Relaxed structures: InAuCuSb

Films of InAuCuSb with (11-20) faces were cut to different thicknesses. Each has the bulk's composition, and bare surfaces. Indices refer to the conventional cell of the ordered crystal (P3m1). The in-plane lattice was held at the bulk's, and all atoms relaxed.

The (11-20) surface of InAuCuSb (P3m1), 4.3 Å film, relaxed in PBE (GPAW):
8
Lattice="5.3555 0 0 0 7.4403 0 0 0 15.1515" pbc="T T F"
In 1.478 5.606 5.967
Sb 3.878 1.837 6.234
Au 0.026 3.719 7.545
Cu 2.651 3.719 7.543
Au 0.026 7.439 7.607
Cu 2.651 7.439 7.608
Sb 3.878 5.557 8.918
In 1.478 1.885 9.184

The (11-20) surface of InAuCuSb (P3m1), 6.5 Å film, relaxed in PBE (GPAW):
12
Lattice="5.3555 0 0 0 7.4403 0 0 0 17.303" pbc="T T F"
Sb 3.782 1.296 6.401
In 1.449 6.133 6.642
Au 0.035 3.622 6.655
Cu 2.711 3.704 6.671
Cu 2.723 0.073 8.651
Au 5.331 0.132 8.651
In 1.542 2.378 8.651
Sb 3.904 5.108 8.651
Au 0.035 3.622 10.648
Cu 2.711 3.704 10.632
In 1.449 6.133 10.661
Sb 3.782 1.296 10.902

The (11-20) surface of InAuCuSb (P3m1), 8.6 Å film, relaxed in PBE (GPAW):
16
Lattice="5.3555 0 0 0 7.4403 0 0 0 19.4545" pbc="T T F"
Sb 3.816 1.229 6.415
In 1.5 6.123 6.519
Au 0.041 3.597 6.645
Cu 2.686 3.593 6.686
Au 0.004 0.091 8.558
Sb 3.884 5.066 8.59
Cu 2.708 0.129 8.666
In 1.428 2.491 8.816
In 1.428 6.211 10.638
Cu 2.708 3.85 10.789
Sb 3.884 1.346 10.865
Au 0.004 3.812 10.897
Au 0.041 7.317 12.809
Cu 2.686 7.314 12.769
In 1.5 2.403 12.935
Sb 3.816 4.95 13.04
